Relaxed structures: ScTaO4

In ScTaO4, one Sc atom in 4 was replaced by V, Nb or Ag. All runs used one cell of 24 atoms, in which the atoms and the lattice relaxed.

V substituting for Sc in ScTaO4 (P2/c), 1 in 4, spin-polarized, relaxed in HSE06:
24
Lattice="-4.6559 0 -5.1132 4.8587 0 -5.0699 4.7573 -5.6649 0.0216" pbc="T T T"
Ta 2.556 -3.828 -8.899
Sc 0.178 -0.967 -8.87
O 3.813 -4.963 -8.059
O 3.562 -2.193 -7.984
O 1.477 -3.423 -7.3
O 1.255 -0.639 -7.103
Ta 2.538 -1.846 -6.355
V 4.884 -4.77 -6.343
O -1.001 -0.639 -5.626
O 3.543 -3.491 -5.46
O 3.753 -0.665 -5.53
O -1.224 -3.423 -5.429
O 1.458 -2.238 -4.743
O 6.206 -2.193 -4.702
O 1.211 -5.007 -4.605
O 5.955 -4.963 -4.626
Sc 0.075 -0.967 -3.859
Ta 2.455 -3.837 -3.808
O 3.698 -5.007 -3.011
O 3.452 -2.238 -2.873
O 1.367 -3.491 -2.156
O 1.156 -0.665 -2.085
Sc 4.783 -4.677 -1.251
Ta 2.371 -1.846 -1.261

V substituting for Sc in ScTaO4 (P2/c), 1 in 4, spin-polarized, relaxed in PBEsol:
24
Lattice="-4.6617 0 -5.1096 4.8337 0 -5.0381 4.7477 -5.6531 0.0357" pbc="T T T"
Ta 2.524 -3.826 -8.861
Sc 0.15 -0.959 -8.819
O 3.786 -4.948 -8.003
O 3.542 -2.186 -7.96
O 1.447 -3.411 -7.261
O 1.234 -0.624 -7.058
V 4.855 -4.767 -6.307
Ta 2.528 -1.84 -6.328
O -1.019 -0.624 -5.627
O 3.737 -0.66 -5.482
O 3.536 -3.496 -5.445
O -1.232 -3.411 -5.424
O 1.44 -2.239 -4.717
O 6.169 -2.186 -4.653
O 1.196 -5.009 -4.592
O 5.925 -4.948 -4.61
Sc 0.065 -0.959 -3.865
Ta 2.438 -3.833 -3.788
O 3.681 -5.009 -2.983
O 3.436 -2.239 -2.859
O 1.34 -3.496 -2.13
O 1.14 -0.66 -2.093
Sc 4.769 -4.669 -1.233
Ta 2.349 -1.84 -1.247

V substituting for Sc in ScTaO4 (P2/c), 1 in 4, spin-polarized, relaxed in r2SCAN:
24
Lattice="-4.6651 0 -5.124 4.8528 0 -5.0664 4.7589 -5.672 0.0288" pbc="T T T"
Ta 2.544 -3.839 -8.902
Sc 0.163 -0.971 -8.872
O 3.799 -4.972 -8.06
O 3.558 -2.196 -7.986
O 1.463 -3.424 -7.301
O 1.246 -0.634 -7.103
Ta 2.532 -1.842 -6.358
V 4.876 -4.769 -6.34
O -1.011 -0.634 -5.635
O 3.546 -3.498 -5.462
O 3.745 -0.664 -5.524
O -1.228 -3.424 -5.437
O 1.449 -2.245 -4.744
O 6.195 -2.196 -4.695
O 1.209 -5.019 -4.61
O 5.953 -4.972 -4.62
Sc 0.072 -0.971 -3.866
Ta 2.45 -3.846 -3.807
O 3.69 -5.019 -3.004
O 3.45 -2.245 -2.87
O 1.354 -3.498 -2.152
O 1.154 -0.664 -2.09
Ta 2.368 -1.842 -1.256
Sc 4.782 -4.679 -1.245

V substituting for Sc in ScTaO4 (P2/c), 1 in 4, spin-polarized, relaxed in r2SCAN+D3(BJ):
24
Lattice="-4.6563 0 -5.1118 4.8414 0 -5.0524 4.7489 -5.6547 0.0297" pbc="T T T"
Ta 2.536 -3.831 -8.879
Sc 0.161 -0.971 -8.848
O 3.79 -4.961 -8.036
O 3.552 -2.193 -7.963
O 1.455 -3.409 -7.284
O 1.243 -0.627 -7.087
V 4.865 -4.753 -6.323
Ta 2.526 -1.833 -6.341
O -1.012 -0.627 -5.619
O 3.735 -0.655 -5.504
O 3.541 -3.484 -5.446
O -1.223 -3.409 -5.422
O 1.442 -2.242 -4.733
O 6.177 -2.193 -4.682
O 1.207 -5.011 -4.601
O 5.939 -4.961 -4.61
Sc 0.07 -0.971 -3.857
Ta 2.444 -3.838 -3.797
O 3.68 -5.011 -2.992
O 3.445 -2.242 -2.86
O 1.347 -3.484 -2.147
O 1.153 -0.655 -2.089
Ta 2.361 -1.833 -1.253
Sc 4.772 -4.661 -1.241

Nb substituting for Sc in ScTaO4 (P2/c), 1 in 4, spin-polarized, relaxed in HSE06:
24
Lattice="-4.7079 0 -5.1577 4.9001 0 -5.1024 4.804 -5.7078 0.0276" pbc="T T T"
Ta 2.57 -3.833 -8.964
Sc 0.154 -0.967 -8.968
O 3.805 -5.027 -8.21
O 3.597 -2.215 -8.025
O 1.51 -3.464 -7.325
O 1.267 -0.692 -7.185
Nb 4.924 -4.791 -6.385
Ta 2.551 -1.864 -6.398
O -1.027 -0.692 -5.64
O 3.79 -0.686 -5.601
O -1.269 -3.464 -5.5
O 3.545 -3.485 -5.47
O 1.468 -2.235 -4.774
O 6.251 -2.215 -4.744
O 1.22 -5.021 -4.633
O 6.043 -5.027 -4.559
Sc 0.086 -0.967 -3.858
Ta 2.474 -3.852 -3.834
O 3.728 -5.021 -3.035
O 3.48 -2.235 -2.894
O 1.403 -3.485 -2.197
O 1.158 -0.686 -2.066
Sc 4.828 -4.707 -1.255
Ta 2.397 -1.864 -1.269

Nb substituting for Sc in ScTaO4 (P2/c), 1 in 4, spin-polarized, relaxed in PBEsol:
24
Lattice="-4.7028 0 -5.1451 4.8753 0 -5.0723 4.7891 -5.7022 0.0364" pbc="T T T"
Ta 2.546 -3.824 -8.922
Sc 0.143 -0.96 -8.914
O 3.792 -5.006 -8.115
O 3.581 -2.216 -8.01
O 1.487 -3.46 -7.282
O 1.265 -0.668 -7.125
Ta 2.551 -1.869 -6.368
Nb 4.897 -4.813 -6.349
O -1.05 -0.668 -5.647
O -1.271 -3.46 -5.49
O 3.561 -3.495 -5.454
O 3.778 -0.681 -5.548
O 1.454 -2.235 -4.749
O 6.213 -2.216 -4.689
O 1.208 -5.027 -4.616
O 6.002 -5.006 -4.584
Sc 0.073 -0.96 -3.858
Ta 2.459 -3.845 -3.813
O 3.71 -5.027 -3.011
O 3.464 -2.235 -2.878
O 1.357 -3.495 -2.173
O 1.14 -0.681 -2.079
Ta 2.367 -1.869 -1.259
Sc 4.811 -4.711 -1.241

Nb substituting for Sc in ScTaO4 (P2/c), 1 in 4, spin-polarized, relaxed in r2SCAN:
24
Lattice="-4.7164 0 -5.1643 4.8986 0 -5.0997 4.8075 -5.7166 0.0323" pbc="T T T"
Ta 2.563 -3.841 -8.965
Sc 0.145 -0.971 -8.966
O 3.798 -5.035 -8.197
O 3.598 -2.22 -8.028
O 1.5 -3.467 -7.325
O 1.265 -0.686 -7.18
Nb 4.921 -4.797 -6.383
Ta 2.552 -1.863 -6.399
O -1.038 -0.686 -5.65
O 3.788 -0.684 -5.593
O -1.272 -3.467 -5.505
O 3.554 -3.494 -5.472
O 1.463 -2.241 -4.775
O 6.244 -2.22 -4.737
O 1.219 -5.034 -4.635
O 6.045 -5.035 -4.568
Sc 0.083 -0.971 -3.864
Ta 2.472 -3.861 -3.833
O 3.725 -5.034 -3.03
O 3.481 -2.241 -2.89
O 1.391 -3.494 -2.193
O 1.156 -0.684 -2.072
Sc 4.83 -4.71 -1.251
Ta 2.393 -1.863 -1.267

Nb substituting for Sc in ScTaO4 (P2/c), 1 in 4, spin-polarized, relaxed in r2SCAN+D3(BJ):
24
Lattice="-4.7063 0 -5.1512 4.8883 0 -5.0869 4.7973 -5.6993 0.0322" pbc="T T T"
Ta 2.558 -3.832 -8.942
Sc 0.146 -0.972 -8.944
O 3.79 -5.026 -8.174
O 3.594 -2.218 -8.006
O 1.493 -3.453 -7.308
O 1.264 -0.679 -7.166
Nb 4.911 -4.779 -6.367
Ta 2.546 -1.853 -6.383
O -1.036 -0.679 -5.632
O 3.779 -0.675 -5.577
O -1.266 -3.453 -5.49
O 3.549 -3.479 -5.457
O 1.456 -2.237 -4.765
O 6.228 -2.218 -4.727
O 1.218 -5.026 -4.627
O 6.032 -5.026 -4.559
Sc 0.082 -0.972 -3.853
Ta 2.467 -3.853 -3.823
O 3.716 -5.026 -3.02
O 3.477 -2.237 -2.881
O 1.385 -3.479 -2.19
O 1.155 -0.675 -2.07
Ta 2.388 -1.853 -1.264
Sc 4.82 -4.693 -1.248

Ag substituting for Sc in ScTaO4 (P2/c), 1 in 4, spin-polarized, relaxed in HSE06:
24
Lattice="-4.6857 0 -5.1391 4.9088 0 -5.1129 4.7973 -5.7113 0.0131" pbc="T T T"
Ta 2.594 -3.826 -8.964
Sc 0.183 -0.987 -8.968
O 3.827 -5.048 -8.211
O 3.616 -2.229 -8.027
O 1.53 -3.464 -7.338
O 1.315 -0.702 -7.23
Ag 4.937 -4.812 -6.394
Ta 2.578 -1.866 -6.39
O -1.036 -0.702 -5.585
O 3.799 -0.661 -5.608
O -1.251 -3.464 -5.477
O 3.561 -3.442 -5.444
O 1.477 -2.237 -4.788
O 6.257 -2.229 -4.762
O 1.229 -5.029 -4.636
O 6.046 -5.048 -4.578
Ta 2.482 -3.869 -3.838
Sc 0.096 -0.987 -3.847
O 3.736 -5.029 -3.04
O 3.488 -2.237 -2.888
O 1.404 -3.442 -2.231
O 1.166 -0.661 -2.068
Sc 4.825 -4.698 -1.268
Ta 2.387 -1.866 -1.286

Ag substituting for Sc in ScTaO4 (P2/c), 1 in 4, spin-polarized, relaxed in PBEsol:
24
Lattice="-4.6858 0 -5.1297 4.9046 0 -5.0995 4.7952 -5.7049 0.0151" pbc="T T T"
Sc 0.176 -0.994 -8.952
Ta 2.589 -3.826 -8.943
O 3.821 -5.054 -8.195
O 3.622 -2.231 -8.007
O 1.522 -3.459 -7.316
O 1.317 -0.7 -7.229
Ag 4.932 -4.799 -6.378
Ta 2.574 -1.856 -6.377
O -1.044 -0.7 -5.557
O 3.796 -0.645 -5.59
O -1.249 -3.459 -5.471
O 3.563 -3.429 -5.427
O 1.469 -2.237 -4.777
O 6.242 -2.231 -4.749
O 6.043 -5.054 -4.561
O 1.223 -5.034 -4.63
Ta 2.48 -3.872 -3.828
Sc 0.097 -0.994 -3.834
O 3.736 -5.034 -3.027
O 3.49 -2.237 -2.88
O 1.396 -3.429 -2.23
O 1.163 -0.645 -2.067
Sc 4.823 -4.685 -1.264
Ta 2.386 -1.856 -1.28

Ag substituting for Sc in ScTaO4 (P2/c), 1 in 4, spin-polarized, relaxed in r2SCAN:
24
Lattice="-4.6938 0 -5.1439 4.9171 0 -5.1174 4.8055 -5.7204 0.0132" pbc="T T T"
Ta 2.598 -3.838 -8.972
Sc 0.181 -0.999 -8.98
O 3.829 -5.065 -8.223
O 3.63 -2.238 -8.029
O 1.53 -3.469 -7.345
O 1.324 -0.703 -7.247
Ag 4.945 -4.807 -6.4
Ta 2.58 -1.86 -6.398
O -1.045 -0.703 -5.579
O 3.802 -0.653 -5.613
O -1.251 -3.469 -5.482
O 3.569 -3.438 -5.441
O 1.475 -2.242 -4.797
O 6.26 -2.238 -4.771
O 6.061 -5.065 -4.577
O 1.232 -5.044 -4.642
Ta 2.486 -3.883 -3.841
Sc 0.098 -0.999 -3.847
O 3.741 -5.044 -3.041
O 3.498 -2.242 -2.886
O 1.404 -3.438 -2.242
O 1.171 -0.653 -2.07
Sc 4.833 -4.696 -1.269
Ta 2.393 -1.86 -1.285

Ag substituting for Sc in ScTaO4 (P2/c), 1 in 4, spin-polarized, relaxed in r2SCAN+D3(BJ):
24
Lattice="-4.6838 0 -5.1302 4.9065 0 -5.1036 4.7952 -5.7009 0.0133" pbc="T T T"
Sc 0.181 -1.001 -8.957
Ta 2.592 -3.829 -8.948
O 3.82 -5.054 -8.197
O 3.626 -2.235 -8.006
O 1.522 -3.452 -7.327
O 1.323 -0.693 -7.231
Ag 4.934 -4.787 -6.383
Ta 2.574 -1.85 -6.381
O -1.044 -0.693 -5.561
O 3.793 -0.644 -5.594
O -1.244 -3.452 -5.465
O 3.567 -3.423 -5.425
O 1.468 -2.239 -4.786
O 6.243 -2.235 -4.76
O 6.049 -5.054 -4.569
O 1.23 -5.034 -4.633
Ta 2.481 -3.874 -3.831
Sc 0.098 -1.001 -3.835
O 3.732 -5.034 -3.029
O 3.494 -2.239 -2.876
O 1.396 -3.423 -2.237
O 1.17 -0.644 -2.068
Sc 4.823 -4.676 -1.266
Ta 2.388 -1.85 -1.281
